Relaxed structures: CoB

Biaxial strain was applied to CoB in the (001) plane. Positive strain is tensile. The atoms and the rest of the lattice relaxed, so that the only stress is the imposed one.

CoB (Pnma), -0.75% biaxial strain in the (001) plane, relaxed in PBEsol (VASP):
{"group": "Pnma", "cell": {"a": 5.04, "b": 3.027, "c": 3.909}, "sites": [["B", "4c", 0.033, 0.25, 0.6263], ["Co", "4c", 0.176, 0.25, 0.129]]}

CoB (Pnma), -1.5% biaxial strain in the (001) plane, relaxed in PBEsol (VASP):
{"group": "Pnma", "cell": {"a": 5.002, "b": 3.004, "c": 3.935}, "sites": [["B", "4c", 0.0334, 0.25, 0.6262], ["Co", "4c", 0.1754, 0.25, 0.1296]]}

CoB (Pnma), -2.25% biaxial strain in the (001) plane, relaxed in PBEsol (VASP):
{"group": "Pnma", "cell": {"a": 4.964, "b": 2.981, "c": 3.962}, "sites": [["B", "4c", 0.0337, 0.25, 0.626], ["Co", "4c", 0.1747, 0.25, 0.1303]]}

CoB (Pnma), -2.25% biaxial strain in the (001) plane, other dimensions held, relaxed in PBEsol (VASP):
{"group": "Pnma", "cell": {"a": 4.964, "b": 2.981, "c": 3.884}, "sites": [["B", "4c", 0.0337, 0.25, 0.627], ["Co", "4c", 0.1754, 0.25, 0.1292]]}
